Relaxed structures: SrTe

In SrTe, a fraction x of the Te atoms was replaced by S. Every composition used one cell of 8 atoms with 4 of these sites, and the atoms and the lattice relaxed.

SrTe (Fm-3m), relaxed in vdW-DF-C09 (SIESTA):
{"group": "Fm-3m", "cell": {"a": 6.596}, "sites": [["Sr", "4a", 0, 0, 0], ["Te", "4b", 0, 0, 0.5]]}

Sr2TeS (P4/mmm), relaxed in vdW-DF-C09 (SIESTA):
{"group": "P4/mmm", "cell": {"a": 4.467, "c": 6.322}, "sites": [["S", "1b", 0, 0, 0.5], ["Sr", "1a", 0, 0, 0], ["Sr", "1d", 0.5, 0.5, 0.5], ["Te", "1c", 0.5, 0.5, 0]]}

SrS (Fm-3m), relaxed in vdW-DF-C09 (SIESTA):
{"group": "Fm-3m", "cell": {"a": 5.978}, "sites": [["S", "4b", 0, 0, 0.5], ["Sr", "4a", 0, 0, 0]]}
